Relaxed structures: La2Pd2Cu

In La2Pd2Cu, one Cu atom in 6 was replaced by Mn, Zn or Ag. All runs used one cell of 30 atoms, in which the atoms and the lattice relaxed.

La2Pd2Cu (C2/m), relaxed in r2SCAN:
{"group": "C2/m", "cell": {"a": 9.717, "b": 5.661, "c": 4.592, "beta": 118.12}, "sites": [["Cu", "2c", 0, 0, 0.5], ["La", "4i", 0.1945, 0.5, 0.6944], ["Pd", "4g", 0, 0.2511, 0]]}

La2Pd2Cu (C2/m), relaxed in PBEsol:
{"group": "C2/m", "cell": {"a": 9.625, "b": 5.569, "c": 4.534, "beta": 118.09}, "sites": [["Cu", "2c", 0, 0, 0.5], ["La", "4i", 0.1937, 0.5, 0.6936], ["Pd", "4g", 0, 0.2511, 0]]}

Mn substituting for Cu in La2Pd2Cu (C2/m), 1 in 6, spin-polarized, relaxed in r2SCAN:
{"group": "C2/m", "cell": {"a": 9.765, "b": 17.076, "c": 9.165, "beta": 118.06}, "sites": [["Cu", "2c", 0, 0, 0.5], ["Cu", "4g", 0, 0.3335, 0], ["Cu", "4h", 0, 0.3335, 0.5], ["La", "4i", 0.1932, 0.5, 0.5968], ["La", "4i", 0.1943, 0.5, 0.0975], ["La", "8j", 0.1957, 0.1668, 0.597], ["La", "8j", 0.1965, 0.1697, 0.0989], ["Mn", "2a", 0, 0, 0], ["Pd", "8j", 0.0004, 0.0842, 0.2507], ["Pd", "8j", 0.0009, 0.2496, 0.2515], ["Pd", "8j", 0.0015, 0.417, 0.2505]]}

Mn substituting for Cu in La2Pd2Cu (C2/m), 1 in 6, spin-polarized, relaxed in PBEsol:
{"group": "C2/m", "cell": {"a": 9.67, "b": 16.745, "c": 9.045, "beta": 117.94}, "sites": [["Cu", "2c", 0, 0, 0.5], ["Cu", "4g", 0, 0.3333, 0], ["Cu", "4h", 0, 0.3335, 0.5], ["La", "4i", 0.1924, 0.5, 0.5976], ["La", "4i", 0.1936, 0.5, 0.0959], ["La", "8j", 0.1949, 0.1669, 0.5971], ["La", "8j", 0.1949, 0.1688, 0.0977], ["Mn", "2a", 0, 0, 0], ["Pd", "8j", 0.0005, 0.0837, 0.2498], ["Pd", "8j", 0.0006, 0.2495, 0.2515], ["Pd", "8j", 0.0021, 0.417, 0.2508]]}

Zn substituting for Cu in La2Pd2Cu (C2/m), 1 in 6, relaxed in r2SCAN:
{"group": "C2/m", "cell": {"a": 9.732, "b": 17.072, "c": 9.164, "beta": 118.11}, "sites": [["Cu", "2a", 0, 0, 0], ["Cu", "4g", 0, 0.3334, 0], ["Cu", "4h", 0, 0.3336, 0.5], ["La", "4i", 0.1945, 0.5, 0.0976], ["La", "4i", 0.1949, 0.5, 0.5971], ["La", "8j", 0.195, 0.1666, 0.0969], ["La", "8j", 0.1957, 0.1686, 0.5985], ["Pd", "8j", 0.0002, 0.0843, 0.7508], ["Pd", "8j", 0.0004, 0.4171, 0.75], ["Pd", "8j", 0.0007, 0.2495, 0.7508], ["Zn", "2c", 0, 0, 0.5]]}

Zn substituting for Cu in La2Pd2Cu (C2/m), 1 in 6, relaxed in PBEsol:
{"group": "C2/m", "cell": {"a": 9.638, "b": 16.788, "c": 9.05, "beta": 118.02}, "sites": [["Cu", "2a", 0, 0, 0], ["Cu", "4g", 0, 0.3333, 0], ["Cu", "4h", 0, 0.3337, 0.5], ["La", "4i", 0.1935, 0.5, 0.0957], ["La", "4i", 0.1939, 0.5, 0.5979], ["La", "8j", 0.194, 0.1666, 0.0963], ["La", "8j", 0.1951, 0.169, 0.5983], ["Pd", "8j", 0.0002, 0.0841, 0.75], ["Pd", "8j", 0.001, 0.2495, 0.7508], ["Pd", "8j", 0.001, 0.4172, 0.2506], ["Zn", "2c", 0, 0, 0.5]]}

Ag substituting for Cu in La2Pd2Cu (C2/m), 1 in 6, relaxed in r2SCAN:
{"group": "C2/m", "cell": {"a": 9.73, "b": 17.073, "c": 9.24, "beta": 118.52}, "sites": [["Ag", "2c", 0, 0, 0.5], ["Cu", "2a", 0, 0, 0], ["Cu", "4g", 0, 0.334, 0], ["Cu", "4h", 0, 0.3339, 0.5], ["La", "4i", 0.1942, 0.5, 0.0965], ["La", "4i", 0.1951, 0.5, 0.5985], ["La", "8j", 0.1952, 0.1686, 0.598], ["La", "8j", 0.1961, 0.1671, 0.0981], ["Pd", "8j", 0.0004, 0.4175, 0.2506], ["Pd", "8j", 0.0005, 0.0862, 0.7602], ["Pd", "8j", 0.001, 0.2505, 0.2502]]}

Ag substituting for Cu in La2Pd2Cu (C2/m), 1 in 6, relaxed in PBEsol:
{"group": "C2/m", "cell": {"a": 9.625, "b": 16.783, "c": 9.136, "beta": 118.4}, "sites": [["Ag", "2c", 0, 0, 0.5], ["Cu", "2a", 0, 0, 0], ["Cu", "4g", 0, 0.334, 0], ["Cu", "4h", 0, 0.3338, 0.5], ["La", "4i", 0.1934, 0.5, 0.0959], ["La", "4i", 0.1941, 0.5, 0.5979], ["La", "8j", 0.194, 0.1685, 0.5972], ["La", "8j", 0.1951, 0.1672, 0.0974], ["Pd", "8j", 0.0003, 0.0859, 0.7595], ["Pd", "8j", 0.0005, 0.4173, 0.2506], ["Pd", "8j", 0.0009, 0.2505, 0.2501]]}
